Relaxed structures: Cu2HgSnS2Se2

Hydrostatic pressure was applied to Cu2HgSnS2Se2. The atoms and the lattice relaxed at each pressure.

Cu2HgSnS2Se2 (P1), relaxed in PBEsol (GPAW):
16
Lattice="0.0012 -4.028 -5.633 -0.0119 -3.9994 5.6125 -7.9852 -0.0107 0.0095" pbc="T T T"
Sn -7.958 -3.992 -2.607
Cu -4.073 -3.945 -2.524
S -2.124 -4.179 -1.342
S -5.923 -4.028 -1.182
Cu -5.863 -2.053 -0.124
Cu -5.925 -5.985 -0.012
Cu -2.091 -5.981 0.034
Hg -2.068 -2.105 0.123
Se -7.993 -6.074 1.264
Se -7.756 -1.975 1.413
Se -4.017 -6.145 1.459
Se -4.199 -1.838 1.608
Sn -4.043 -4.041 2.913
Hg -7.941 -4.109 3.005
S -2.084 -3.853 4.41
S -5.894 -3.99 4.537

Cu2HgSnS2Se2 (P1), at 1 GPa, relaxed in r2SCAN (VASP):
16
Lattice="0.003 -4.0409 -5.6386 -0.0133 -4.0025 5.6111 -7.9973 -0.0103 0.0117" pbc="T T T"
Sn -7.958 -4.007 -2.619
Cu -4.084 -3.946 -2.53
S -2.102 -4.189 -1.37
S -5.944 -4.025 -1.193
Cu -5.878 -2.053 -0.121
Cu -5.93 -5.986 -0.014
Cu -2.092 -5.993 0.012
Hg -2.08 -2.139 0.128
Se -0.01 -6.081 1.257
Se -7.778 -1.976 1.425
Se -4.015 -6.126 1.466
Se -4.202 -1.85 1.615
Sn -4.053 -4.041 2.918
Hg -7.953 -4.133 3.018
S -2.103 -3.865 4.406
S -5.893 -3.987 4.536

Cu2HgSnS2Se2 (P1), at 1 GPa, relaxed in PBEsol (GPAW):
16
Lattice="-0.0001 -4.011 -5.6037 -0.0143 -3.9801 5.5817 -7.949 -0.0144 0.0102" pbc="T T T"
Sn -7.926 -3.98 -2.594
Cu -4.06 -3.924 -2.51
S -2.119 -4.161 -1.337
S -5.899 -4.014 -1.174
Cu -5.831 -2.046 -0.13
Cu -5.903 -5.961 -0.013
Cu -2.085 -5.954 0.033
Hg -2.054 -2.1 0.129
Se -0.013 -6.035 1.242
Se -4.004 -6.121 1.448
Se -7.711 -1.973 1.405
Se -4.181 -1.825 1.6
Sn -4.027 -4.024 2.893
Hg -7.911 -4.098 2.994
S -2.077 -3.838 4.39
S -5.87 -3.971 4.514

Cu2HgSnS2Se2 (P1), at 2 GPa, relaxed in r2SCAN (VASP):
16
Lattice="0.0026 -4.0241 -5.6127 -0.0149 -3.9827 5.5831 -7.9596 -0.0123 0.0126" pbc="T T T"
Sn -7.921 -3.992 -2.608
Cu -4.066 -3.921 -2.517
S -2.095 -4.172 -1.367
S -5.915 -4.007 -1.186
Cu -5.847 -2.044 -0.121
Cu -5.903 -5.96 -0.018
Cu -2.085 -5.966 0.01
Hg -2.068 -2.135 0.131
Se -0.012 -6.052 1.243
Se -7.738 -1.974 1.42
Se -3.999 -6.099 1.454
Se -4.183 -1.833 1.61
Sn -4.037 -4.021 2.901
Hg -7.921 -4.124 3.009
S -2.095 -3.849 4.388
S -5.869 -3.967 4.516

Cu2HgSnS2Se2 (P1), at 2 GPa, relaxed in PBEsol (GPAW):
16
Lattice="-0.0008 -3.9952 -5.5771 -0.016 -3.9626 5.5537 -7.9133 -0.0168 0.011" pbc="T T T"
Sn -7.895 -3.966 -2.582
Cu -4.048 -3.901 -2.496
S -2.115 -4.145 -1.332
S -5.877 -3.999 -1.167
Cu -5.798 -2.038 -0.133
Cu -5.879 -5.938 -0.016
Cu -2.078 -5.93 0.033
Hg -2.04 -2.097 0.133
Se -0.014 -6.009 1.231
Se -3.988 -6.098 1.437
Se -7.67 -1.97 1.4
Se -4.162 -1.81 1.595
Sn -4.011 -4.006 2.875
Hg -7.88 -4.088 2.983
S -2.07 -3.825 4.371
S -5.846 -3.953 4.492

Cu2HgSnS2Se2 (P1), at 4 GPa, relaxed in r2SCAN (VASP):
16
Lattice="0.0016 -3.9943 -5.5627 -0.0192 -3.9472 5.529 -7.8943 -0.0176 0.0149" pbc="T T T"
Sn -7.861 -3.967 -2.589
Cu -4.038 -3.884 -2.491
S -2.086 -4.142 -1.361
S -5.87 -3.98 -1.173
Cu -5.782 -2.03 -0.13
Cu -5.859 -5.916 -0.023
Cu -2.076 -5.916 0.014
Hg -2.038 -2.131 0.138
Se -0.016 -5.999 1.219
Se -3.973 -6.054 1.435
Se -7.656 -1.971 1.407
Se -4.145 -1.804 1.594
Sn -4.014 -3.985 2.868
Hg -7.878 -4.103 2.992
S -2.089 -3.82 4.356
S -5.833 -3.931 4.474

Cu2HgSnS2Se2 (P1), at 4 GPa, relaxed in PBEsol (GPAW):
16
Lattice="-0.004 -3.9662 -5.5285 -0.0203 -3.9303 5.5028 -7.8474 -0.0243 0.0117" pbc="T T T"
Sn -7.846 -3.943 -2.56
Cu -4.037 -3.861 -2.466
S -2.116 -4.117 -1.324
S -5.846 -3.975 -1.149
Cu -5.724 -2.026 -0.141
Cu -5.84 -5.901 -0.018
Cu -2.072 -5.889 0.028
Hg -2.001 -2.096 0.141
Se -0.026 -5.962 1.21
Se -3.966 -6.058 1.419
Se -7.581 -1.965 1.389
Se -4.115 -1.783 1.582
Sn -3.982 -3.975 2.839
Hg -7.827 -4.071 2.96
S -2.06 -3.805 4.336
S -5.803 -3.923 4.45
